Relaxed structures: Mg2Si

In Mg2Si, one Si atom in 16 was replaced by Al, Ge or As. All runs used one cell of 48 atoms, in which the atoms and the lattice relaxed.

Mg2Si (Pnma), relaxed in HSE06:
{"group": "Pnma", "cell": {"a": 6.995, "b": 4.193, "c": 8.005}, "sites": [["Mg", "4c", 0.0322, 0.25, 0.165], ["Mg", "4c", 0.1405, 0.25, 0.5607], ["Si", "4c", 0.2464, 0.75, 0.3745]]}

Al substituting for Si in Mg2Si (Pnma), 1 in 16, relaxed in r2SCAN:
48
Lattice="-7.0155 0 -8.0316 7.0139 0 -8.0304 7.0147 -8.3835 0.0006" pbc="T T T"
Si 1.772 -3.146 -15.055
Mg -0.223 -1.052 -14.73
Mg 3.28 -5.233 -13.386
Mg 3.248 -1.091 -13.381
Si 5.296 -7.336 -13.057
Mg 8.025 -7.336 -12.532
Mg 0.975 -3.15 -12.536
Mg 6.038 -5.239 -11.559
Mg -0.977 -1.049 -11.56
Si 1.758 -5.223 -11.042
Si 8.732 -5.224 -11.028
Si 1.717 -1.063 -11.029
Mg 3.739 -7.336 -10.724
Mg 10.75 -7.336 -10.669
Mg 3.746 -3.15 -10.707
Mg 7.248 -7.336 -9.367
Mg 7.24 -3.166 -9.363
Mg 0.225 -3.122 -9.363
Si 5.23 -5.228 -9.061
Si -1.785 -1.059 -9.062
Si -1.772 -5.222 -9.009
Si 5.243 -1.066 -9.009
Mg 2.512 -5.234 -8.525
Mg 9.545 -5.237 -8.515
Mg -4.502 -1.054 -8.526
Mg 2.53 -1.051 -8.515
Mg 4.461 -7.336 -7.614
Mg 11.515 -7.336 -7.54
Mg 4.489 -3.156 -7.533
Mg -2.526 -3.131 -7.534
Si 1.751 -7.336 -7.041
Si 8.8 -7.336 -7.026
Si 1.773 -3.141 -7.024
Mg 6.764 -5.26 -6.707
Mg -0.222 -5.236 -6.699
Mg -0.251 -1.027 -6.707
Mg 3.28 -1.054 -5.355
Mg 3.249 -5.197 -5.35
Al 5.264 -7.336 -5.055
Si -1.733 -3.141 -5.016
Si 5.282 -3.146 -5.016
Mg 8.041 -7.336 -4.486
Mg 0.976 -3.138 -4.505
Mg 6.057 -5.22 -3.484
Mg -0.957 -1.068 -3.485
Si 1.759 -1.065 -3.011
Mg 3.746 -3.137 -2.676
Mg 7.21 -7.336 -1.359

Al substituting for Si in Mg2Si (Pnma), 1 in 16, relaxed in PBEsol:
48
Lattice="-6.991 0 -8.0411 6.9862 0 -8.037 6.9886 -8.3453 0.0021" pbc="T T T"
Si 1.762 -3.133 -15.053
Mg -0.227 -1.046 -14.741
Mg 3.261 -5.209 -13.4
Mg 3.219 -1.093 -13.401
Si 5.275 -7.302 -13.088
Mg 7.994 -7.302 -12.531
Mg 0.971 -3.139 -12.54
Mg 6.009 -5.212 -11.58
Mg -0.979 -1.047 -11.582
Si 1.748 -5.202 -11.033
Si 8.697 -5.2 -11.02
Si 1.708 -1.059 -11.023
Mg 3.726 -7.302 -10.735
Mg 10.704 -7.302 -10.674
Mg 3.731 -3.13 -10.715
Mg 7.219 -7.302 -9.379
Mg 0.227 -3.113 -9.376
Mg 7.215 -3.146 -9.374
Si 5.208 -5.2 -9.088
Si -1.78 -1.059 -9.09
Si -1.765 -5.201 -9.034
Si 5.223 -1.058 -9.032
Mg 2.501 -5.209 -8.523
Mg 9.505 -5.214 -8.514
Mg -4.487 -1.05 -8.525
Mg 2.516 -1.045 -8.516
Mg 4.452 -7.302 -7.637
Mg 11.47 -7.302 -7.551
Mg -2.515 -3.119 -7.55
Mg 4.474 -3.14 -7.548
Si 1.758 -7.302 -7.021
Si 8.756 -7.302 -7.014
Si 1.764 -3.126 -7.013
Mg -0.225 -5.213 -6.702
Mg 6.744 -5.222 -6.721
Mg -0.244 -1.037 -6.723
Mg 3.222 -5.166 -5.362
Mg 3.264 -1.05 -5.361
Al 5.234 -7.302 -5.081
Si -1.728 -3.119 -5.038
Si 5.261 -3.14 -5.036
Mg 8.011 -7.302 -4.48
Mg 0.973 -3.12 -4.501
Mg 6.031 -5.2 -3.492
Mg -0.957 -1.059 -3.494
Si 1.751 -1.057 -2.994
Mg 3.733 -3.129 -2.676
Mg 7.199 -7.302 -1.341

Al substituting for Si in Mg2Si (Pnma), 1 in 16, relaxed in HSE06:
48
Lattice="-7.0168 0 -8.0478 7.0171 0 -8.0481 7.0169 -8.3791 -0.0002" pbc="T T T"
Si 1.779 -3.145 -15.079
Mg -0.222 -1.052 -14.773
Mg 3.279 -5.23 -13.405
Mg 3.24 -1.097 -13.4
Si 5.302 -7.332 -13.095
Mg 8.028 -7.332 -12.553
Mg 0.977 -3.151 -12.561
Mg 6.036 -5.234 -11.588
Mg -0.981 -1.051 -11.587
Si 1.757 -5.219 -11.055
Si 8.728 -5.219 -11.043
Si 1.711 -1.066 -11.043
Mg 3.745 -7.332 -10.757
Mg 10.754 -7.332 -10.705
Mg 3.75 -3.148 -10.74
Mg 7.251 -7.332 -9.377
Mg 7.245 -3.164 -9.375
Mg 0.229 -3.12 -9.375
Si 5.228 -5.226 -9.092
Si -1.789 -1.058 -9.092
Si -1.775 -5.22 -9.036
Si 5.242 -1.065 -9.036
Mg 2.512 -5.231 -8.539
Mg 9.548 -5.234 -8.532
Mg -4.505 -1.053 -8.539
Mg 2.531 -1.05 -8.532
Mg 4.469 -7.332 -7.636
Mg 11.524 -7.332 -7.561
Mg 4.496 -3.156 -7.554
Mg -2.521 -3.129 -7.553
Si 1.761 -7.332 -7.041
Si 8.809 -7.332 -7.032
Si 1.779 -3.139 -7.031
Mg 6.771 -5.254 -6.737
Mg -0.222 -5.232 -6.725
Mg -0.246 -1.03 -6.737
Mg 3.24 -5.187 -5.352
Mg 3.279 -1.055 -5.357
Al 5.267 -7.332 -5.078
Si -1.729 -3.135 -5.037
Si 5.288 -3.149 -5.037
Mg 8.05 -7.332 -4.492
Mg 0.977 -3.133 -4.513
Mg 6.059 -5.218 -3.491
Mg -0.958 -1.066 -3.491
Si 1.757 -1.065 -3.008
Mg 3.75 -3.137 -2.692
Mg 7.219 -7.332 -1.338

Ge substituting for Si in Mg2Si (Pnma), 1 in 16, relaxed in r2SCAN:
48
Lattice="-6.9988 0 -7.993 7.0011 0 -7.995 7 -8.3934 -0.001" pbc="T T T"
Si 1.774 -3.146 -14.994
Mg -0.223 -1.048 -14.658
Mg 3.28 -5.244 -13.321
Si 5.274 -7.344 -12.985
Mg 7.983 -7.344 -12.481
Mg 0.98 -3.148 -12.48
Mg 6.022 -5.245 -11.503
Mg -0.978 -1.05 -11.502
Si 1.733 -5.245 -10.999
Si 8.729 -5.244 -10.997
Si 1.729 -1.051 -10.996
Mg 3.728 -7.344 -10.663
Mg 3.727 -3.149 -10.662
Mg 10.718 -7.344 -10.65
Mg 7.225 -7.344 -9.325
Mg 0.227 -3.146 -9.324
Mg 7.227 -3.149 -9.325
Si 5.23 -5.245 -8.989
Si -1.77 -1.05 -8.988
Si 5.23 -1.05 -8.986
Mg 2.521 -5.246 -8.485
Mg 9.523 -5.245 -8.484
Mg 2.523 -1.05 -8.483
Mg -4.479 -1.049 -8.484
Mg 4.478 -7.344 -7.513
Mg 11.481 -7.344 -7.505
Mg -2.518 -3.147 -7.504
Mg 4.482 -3.148 -7.505
Si 1.77 -7.344 -7.002
Si 8.772 -7.344 -7.004
Si 1.773 -3.149 -7
Mg -0.225 -5.247 -6.664
Mg 6.783 -5.238 -6.673
Mg -0.217 -1.057 -6.672
Mg 3.265 -5.234 -5.329
Mg -3.735 -1.061 -5.328
Mg 3.279 -1.052 -5.327
Ge 5.263 -7.344 -4.993
Si -1.728 -3.146 -4.99
Si 5.272 -3.149 -4.991
Mg 7.99 -7.344 -4.487
Mg 0.979 -3.147 -4.486
Mg 6.023 -5.241 -3.504
Mg -0.977 -1.054 -3.503
Si 1.731 -1.05 -3.005
Mg 3.726 -3.146 -2.668
Mg 7.223 -7.344 -1.331
Si 5.229 -5.245 -0.992

Ge substituting for Si in Mg2Si (Pnma), 1 in 16, relaxed in PBEsol:
48
Lattice="-6.9661 0 -8.0027 6.9685 0 -8.0047 6.9673 -8.3613 -0.001" pbc="T T T"
Si 1.766 -3.134 -14.992
Mg -0.225 -1.044 -14.673
Mg 3.261 -5.223 -13.339
Si 5.249 -7.316 -13.021
Mg 7.951 -7.316 -12.484
Mg 0.98 -3.137 -12.484
Mg 5.989 -5.225 -11.528
Mg -0.978 -1.046 -11.527
Si 1.725 -5.225 -10.992
Si 8.688 -5.223 -10.99
Si 1.72 -1.048 -10.989
Mg 3.714 -7.316 -10.675
Mg 10.67 -7.316 -10.658
Mg 3.713 -3.137 -10.672
Mg 7.195 -7.316 -9.339
Mg 0.229 -3.134 -9.338
Mg 7.197 -3.137 -9.339
Si 5.206 -5.224 -9.021
Si -1.762 -1.047 -9.02
Si 5.207 -1.046 -9.016
Mg 2.504 -5.226 -8.484
Mg 9.474 -5.224 -8.483
Mg -4.463 -1.045 -8.483
Mg 2.507 -1.047 -8.482
Mg 4.462 -7.316 -7.536
Mg 11.433 -7.316 -7.525
Mg -2.501 -3.135 -7.524
Mg 4.466 -3.136 -7.525
Si 1.762 -7.316 -6.99
Si 8.73 -7.316 -6.993
Si 1.765 -3.137 -6.988
Mg -0.226 -5.227 -6.669
Mg 6.749 -5.216 -6.68
Mg -0.218 -1.055 -6.679
Mg 3.244 -5.211 -5.338
Mg -3.724 -1.06 -5.337
Mg 3.26 -1.048 -5.336
Ge 5.237 -7.316 -5.02
Si -1.72 -3.134 -5.016
Si 5.247 -3.137 -5.017
Mg 7.959 -7.316 -4.481
Mg 0.979 -3.134 -4.48
Mg 5.991 -5.22 -3.517
Mg -0.976 -1.051 -3.516
Si 1.724 -1.046 -2.988
Mg 3.712 -3.134 -2.668
Mg 7.193 -7.316 -1.334
Si 5.205 -5.225 -1.012

Ge substituting for Si in Mg2Si (Pnma), 1 in 16, relaxed in HSE06:
48
Lattice="-6.9985 0 -8.0088 7 0 -8.01 6.9992 -8.3896 -0.0006" pbc="T T T"
Si 1.778 -3.145 -15.013
Mg -0.225 -1.048 -14.697
Mg 3.279 -5.241 -13.335
Si 5.278 -7.341 -13.02
Mg 7.986 -7.341 -12.5
Mg 0.982 -3.147 -12.5
Mg 6.017 -5.243 -11.529
Mg -0.982 -1.049 -11.528
Si 1.728 -5.242 -11.01
Si 8.722 -5.241 -11.008
Si 1.722 -1.051 -11.007
Mg 3.728 -7.341 -10.696
Mg 10.716 -7.341 -10.679
Mg 3.727 -3.148 -10.693
Mg 7.225 -7.341 -9.331
Mg 0.227 -3.144 -9.331
Mg 7.227 -3.148 -9.332
Si 5.224 -5.242 -9.017
Si -1.775 -1.05 -9.016
Si 5.225 -1.05 -9.012
Mg 2.516 -5.243 -8.497
Mg 9.519 -5.242 -8.496
Mg 2.519 -1.05 -8.495
Mg -4.483 -1.049 -8.497
Mg 4.478 -7.341 -7.536
Mg 11.484 -7.341 -7.523
Mg -2.515 -3.145 -7.523
Mg 4.485 -3.147 -7.523
Si 1.773 -7.341 -7.007
Si 8.776 -7.341 -7.008
Si 1.777 -3.147 -7.003
Mg -0.226 -5.244 -6.688
Mg 6.781 -5.236 -6.696
Mg -0.219 -1.056 -6.696
Mg 3.262 -5.228 -5.328
Mg -3.737 -1.064 -5.327
Mg 3.279 -1.052 -5.326
Ge 5.267 -7.341 -5.014
Si -1.723 -3.145 -5.009
Si 5.276 -3.147 -5.01
Mg 7.996 -7.341 -4.491
Mg 0.982 -3.145 -4.491
Mg 6.021 -5.236 -3.512
Mg -0.979 -1.056 -3.511
Si 1.728 -1.05 -3.001
Mg 3.727 -3.144 -2.683
Mg 7.222 -7.341 -1.322
Si 5.224 -5.242 -1.003

As substituting for Si in Mg2Si (Pnma), 1 in 16, relaxed in r2SCAN:
48
Lattice="-6.999 0 -7.9664 7.0323 0 -7.995 7.0157 -8.3939 -0.0143" pbc="T T T"
Si 1.821 -3.132 -14.98
Mg -0.186 -1.039 -14.636
Mg 3.311 -5.239 -13.296
Mg 3.24 -1.106 -13.328
Si 5.306 -7.345 -12.96
Mg 8.013 -7.345 -12.469
Mg 0.997 -3.154 -12.46
Mg 6.067 -5.238 -11.49
Mg -0.948 -1.058 -11.476
Si 1.738 -5.259 -10.989
Si 1.764 -1.051 -10.99
Mg 3.762 -7.345 -10.653
Mg 3.745 -3.14 -10.657
Mg 10.726 -7.345 -10.616
Mg 7.239 -7.345 -9.325
Mg 0.251 -3.17 -9.314
Mg 7.266 -3.125 -9.329
Si 5.264 -5.245 -8.972
Si -1.751 -1.05 -8.958
Si 5.253 -1.025 -8.981
Mg 2.564 -5.259 -8.482
Mg 9.564 -5.243 -8.49
Mg 2.548 -1.052 -8.476
Mg -4.451 -1.037 -8.468
Mg 4.534 -7.345 -7.486
Mg 11.497 -7.345 -7.494
Mg -2.507 -3.157 -7.502
Mg 4.509 -3.139 -7.516
Si 1.837 -7.345 -6.968
Si 8.763 -7.345 -7.013
Si 1.804 -3.164 -6.999
Mg -0.203 -5.256 -6.655
Mg 6.883 -5.151 -6.73
Mg -0.132 -1.145 -6.716
Mg 3.223 -5.19 -5.347
Mg 3.295 -1.057 -5.316
Si 5.291 -3.165 -4.998
Si -1.724 -3.13 -4.984
As 5.258 -7.345 -4.927
Mg 8.007 -7.345 -4.501
Mg 0.98 -3.142 -4.479
Mg 6.042 -5.228 -3.499
Mg -0.973 -1.068 -3.485
Si 1.747 -5.245 -3.009
Si 1.722 -1.036 -3.008
Mg 3.728 -3.156 -2.676
Mg 7.255 -7.345 -1.315
Si 5.237 -5.27 -1

As substituting for Si in Mg2Si (Pnma), 1 in 16, relaxed in PBEsol:
48
Lattice="-6.9634 0 -7.9868 6.9921 0 -8.0116 6.9778 -8.3573 -0.0124" pbc="T T T"
Si 1.806 -3.118 -14.996
Mg -0.192 -1.034 -14.67
Mg 3.228 -1.093 -13.355
Mg 3.286 -5.217 -13.33
Si 5.275 -7.313 -13.006
Mg 7.975 -7.313 -12.489
Mg 0.996 -3.139 -12.482
Mg 6.026 -5.215 -11.526
Mg -0.952 -1.053 -11.513
Si 1.728 -5.233 -10.995
Si 8.73 -5.222 -11.009
Si 1.752 -1.046 -10.996
Mg 3.741 -7.313 -10.675
Mg 3.724 -3.13 -10.679
Mg 10.672 -7.313 -10.634
Mg 7.208 -7.313 -9.352
Mg 0.249 -3.154 -9.335
Mg 7.227 -3.114 -9.348
Si 5.235 -5.221 -9.012
Si -1.743 -1.047 -9
Si 5.22 -1.02 -9.018
Mg 2.541 -5.235 -8.492
Mg 9.5 -5.22 -8.497
Mg -4.437 -1.033 -8.48
Mg 2.522 -1.048 -8.484
Mg 4.514 -7.313 -7.516
Mg 11.437 -7.313 -7.514
Mg -2.491 -3.143 -7.528
Mg 4.486 -3.125 -7.54
Si 1.823 -7.313 -6.968
Si 8.714 -7.313 -7.009
Si 1.791 -3.15 -6.997
Mg -0.206 -5.234 -6.67
Mg 6.827 -5.141 -6.729
Mg -0.151 -1.127 -6.717
Mg 3.214 -5.175 -5.356
Mg 3.271 -1.051 -5.331
As 5.23 -7.313 -4.962
Si -1.716 -3.119 -5.017
Si 5.262 -3.149 -5.029
Mg 7.971 -7.313 -4.499
Mg 0.982 -3.129 -4.483
Mg 6.003 -5.204 -3.514
Mg -0.975 -1.064 -3.501
Si 1.714 -1.035 -2.996
Mg 3.71 -3.138 -2.679
Mg 7.216 -7.313 -1.323
Si 5.206 -5.247 -1.019

As substituting for Si in Mg2Si (Pnma), 1 in 16, relaxed in HSE06:
48
Lattice="-7.0003 0 -7.9794 7.0326 0 -8.0071 7.0165 -8.3895 -0.0138" pbc="T T T"
Si 1.823 -3.13 -14.995
Mg -0.187 -1.037 -14.67
Mg 3.311 -5.236 -13.307
Mg 3.242 -1.104 -13.338
Si 5.312 -7.341 -12.989
Mg 8.018 -7.341 -12.485
Mg 0.998 -3.152 -12.477
Mg 6.067 -5.236 -11.511
Mg -0.95 -1.057 -11.497
Si 1.733 -5.255 -10.997
Si 8.777 -5.242 -11.012
Si 1.76 -1.05 -10.998
Mg 3.763 -7.341 -10.679
Mg 3.745 -3.139 -10.683
Mg 10.729 -7.341 -10.64
Mg 7.242 -7.341 -9.331
Mg 0.251 -3.17 -9.318
Mg 7.267 -3.122 -9.332
Si 5.26 -5.241 -8.996
Si -1.757 -1.051 -8.982
Si 5.247 -1.024 -9.002
Mg 2.561 -5.256 -8.492
Mg 9.561 -5.241 -8.498
Mg 2.544 -1.052 -8.485
Mg -4.455 -1.036 -8.478
Mg 4.538 -7.341 -7.504
Mg 11.499 -7.341 -7.507
Mg -2.507 -3.156 -7.517
Mg 4.51 -3.136 -7.531
Si 1.842 -7.341 -6.97
Si 8.765 -7.341 -7.014
Si 1.807 -3.162 -7.001
Mg -0.203 -5.255 -6.677
Mg 6.879 -5.151 -6.748
Mg -0.138 -1.141 -6.734
Mg 3.225 -5.188 -5.345
Mg 3.295 -1.056 -5.314
Si 5.296 -3.163 -5.015
Si -1.72 -3.13 -5.001
As 5.263 -7.341 -4.946
Mg 8.012 -7.341 -4.502
Mg 0.982 -3.14 -4.484
Mg 6.04 -5.224 -3.506
Mg -0.977 -1.068 -3.493
Si 1.717 -1.037 -3.004
Mg 3.729 -3.153 -2.69
Mg 7.253 -7.341 -1.311
Si 5.231 -5.268 -1.009
